Orthorhombic Nb2V3Ru from first principles

Nb2V3Ru was derived from Nb5Ru (Cmmm) by replacing 60% of the Nb by V in an ordered pattern.

Method
r2SCAN: meta-GGA DFT (VASP), gave the structure
PBEsol: plane-wave DFT (GPAW), relaxed for itself
PET-OMAD-S: machine-learned potential, relaxed for itself

Computing times, on virtual CPUs of a shared Intel Xeon server
Method | k-points | One run
r2SCAN (VASP) | 8×8×11 | not given
PBEsol (GPAW) | 8×8×11 | 2 min on 6 CPUs
OFR2 (VASP) | 8×8×11 | not given
LAK (VASP) | 8×8×11 | not given
PET-OMAD-S | n/a | under 1 s on 1 CPU
One run is the wall time to compute the 6-atom cell from scratch, at fixed geometry with those k-points, plus any analysis of its bands, orbitals and charges, which differs between methods.

Optical values are for the mean permittivity over polarisations, from direct transitions, broadened by 0.1 eV or more, and lack excitons, local fields and phonons. They have a k-mesh of their own (14×14×18), which can leave them a few per cent off. Free electrons have Gaussian fillings of 0.2 eV here, and an assumed damping of 0.1 eV. In tests on known metals, the reflectance of orange or red light was typically 5 points off, but up to 30 in coloured ones such as copper and gold. In tests on known crystals, the index and extinction at 193 nm were typically 0.1 off, and at times 0.6. The density of states is a broadened average over interpolated bands, and can be 20% or more from the value at the Fermi level itself.

Structure
The crystal is orthorhombic (Cmmm). Its primitive cell in extended XYZ format, in Å:
6
Lattice="0 2.2031 -6.5554 0 2.2031 6.5554 3.0734 0 0" pbc="T T T"
V 0 0 0
V 0 2.203 -2.105
V 0 2.203 2.105
Nb 1.537 2.203 -4.393
Nb 1.537 2.203 4.393
Ru 1.537 2.203 0

Stability
At 0 K, PET-OMAD-S finds no imaginary vibration in a supercell of 12 atoms. Its r2SCAN energy of mixing from Nb5Ru and V5Ru in the Cmmm structure is +57 meV/atom.

Properties
Formation energy (eV/atom): r2SCAN gives −0.163, PBEsol gives −0.132, PET-OMAD-S gives −0.127
Volume per atom (Å³): r2SCAN gives 14.80, PBEsol gives 14.47, PET-OMAD-S gives 14.43
Reflectance at 589 nm (%): r2SCAN gives 64.2, PBEsol gives 61.9
Refractive index at 589 nm: r2SCAN gives 3.26, PBEsol gives 3.05
Extinction coefficient at 193 nm: r2SCAN gives 2.72, PBEsol gives 2.52
Bulk modulus (GPa): PET-OMAD-S gives 186
Density of states within 0.4 eV of E_F (states/eV per atom): r2SCAN gives 0.94, PBEsol gives 0.96

It has no band gap in r2SCAN, and the states at the Fermi level are mainly V d and Nb d. In VASP, PBEsol gives a refractive index at 589 nm of 3.30 (while in GPAW it gives 3.05).